HfZrNb4N2 (P21/m)

HfZrNb4N2 was derived from HfNb2N (P4/nmm) by making a 2 + 2 superlattice of Hf and Zr (100) planes (on the ordered crystal's own axes).

Method
r2SCAN: meta-GGA DFT (our DFT code), gave the structure
HSE06: hybrid DFT (our DFT code), relaxed for itself
PBEsol: plane-wave DFT (our DFT code), relaxed for itself
PET-OMAD-S: machine-learned potential, relaxed for itself

Computing times, on virtual CPUs of a shared AMD EPYC server
Method | k-points | One run
r2SCAN (our DFT code) | 11×5×3 | 2.3 min on 1 CPU
PBEsol (our DFT code) | 11×5×3 | 1.7 min on 1 CPU
MS-PBEl (VASP) | 11×5×3 | not given
r2SCAN+SOC (our DFT code) | 11×5×3 | 2 min on 4 CPUs
HSE06 (our DFT code) | 10×5×3 | 2.3 min on 8 CPUs
PET-OMAD-S | n/a | under 1 s on 1 CPU
One run is the wall time to compute the 16-atom cell from scratch, at fixed geometry with those k-points, plus any analysis of its bands, orbitals and charges, which differs between methods.

HSE06 tends to make a metal's bands too wide and its moments too large, so a GGA is often nearer to measurement. The density of states is a broadened average over interpolated bands, and can be 20% or more from the value at the Fermi level itself.

Structure
The crystal is monoclinic, P21/m (No. 11), with a = 6.597 Å, b = 3.295 Å, c = 11.220 Å, β = 90.0°. Its sites are N 2e (0.369, 1/4, 0.0972), 2e (0.881, 1/4, 0.0943); Nb 2e (0.374, 1/4, 0.5729), 2e (0.124, 3/4, 0.4242), 2e (0.375, 1/4, 0.2874), 2e (0.875, 1/4, 0.2869); Zr 2e (0.625, 3/4, 0.1004); Hf 2e (0.125, 3/4, 0.0990).

Properties
Property | Method and value
Formation energy (eV/atom) | r2SCAN gives −0.917, HSE06 gives −0.878, PBEsol gives −0.909, PET-OMAD-S gives −0.937
Volume per atom (Å³) | r2SCAN gives 15.24, HSE06 gives 15.12, PBEsol gives 14.87, PET-OMAD-S gives 14.82
Bulk modulus (GPa) | PET-OMAD-S gives 177
Density of states within 0.4 eV of E_F (states/eV per atom) | r2SCAN gives 0.76, HSE06 gives 0.57, PBEsol gives 0.78

It has no band gap in r2SCAN, and the states at the Fermi level are mainly Nb d. It has none in HSE06 either.

Stability
At 0 K, PET-OMAD-S finds no imaginary vibration in a supercell of 32 atoms.